Crystal record: Fe2IrNi5 (I4/mmm)

The starting structure is that of Ni3Fe (Pm-3m), with 1/6 of the Ni replaced by Ir in one ordered arrangement.

Method
Quantum ESPRESSO relaxed the cell in PBE, with GBRV 1.5 ultrasoft PBE pseudopotentials, cutoffs of 45 Ry for the orbitals and 360 Ry for the density, and Gaussian smearing of 0.1 eV. That geometry also served for PBE+rVV10L (VASP). A copy was also relaxed with the machine-learned potential SevenNet-0.

Computing times, on virtual CPUs of a shared server
Method | k-points | One run
PBE (Quantum ESPRESSO) | 11×11×11 | 4.8 min on 16 CPUs
PBE+rVV10L (VASP) | 11×11×11 | not given
revTPSS (VASP) | 11×11×11 | not given
SevenNet-0 | n/a | under 1 s on 1 CPU
One run is the wall time to compute the 8-atom cell from scratch, at fixed geometry with those k-points, plus any analysis of its bands, orbitals and charges, which differs between methods.

Bulk Fe2IrNi5 was computed with parallel spins. At its relaxed geometry under PBE, one antiparallel start ends about 30 meV per magnetic atom higher, and no other order was tried.

Properties
Formation energy (eV/atom): PBE gives −0.082, SevenNet-0 gives −0.006
Spin moment per atom (μB): PBE gives 1.23, PBE+rVV10L gives 1.20
Volume per atom (Å³): PBE gives 11.73, SevenNet-0 gives 11.52
Bulk modulus (GPa): SevenNet-0 gives 166

It has no band gap in PBE, and the states at the Fermi level are mainly Ni d.

Stability
At 0 K, SevenNet-0 finds no imaginary vibration in a supercell of 64 atoms.

Structure
The crystal is tetragonal (I4/mmm). Its primitive cell in JSON:
{"lattice_angstrom": [[-2.5398, 2.5398, 3.6374], [2.5398, -2.5398, 3.6374], [2.5398, 2.5398, -3.6374]], "species": ["Fe", "Fe", "Ni", "Ni", "Ni", "Ni", "Ni", "Ir"], "fractional": [[0.5, 0.0, 0.5], [0.0, 0.5, 0.5], [0.0, 0.0, 0.5], [0.0, 0.0, 0.0], [0.0, 0.5, 0.0], [0.5, 0.5, 0.5], [0.5, 0.0, 0.0], [0.5, 0.5, 0.0]]}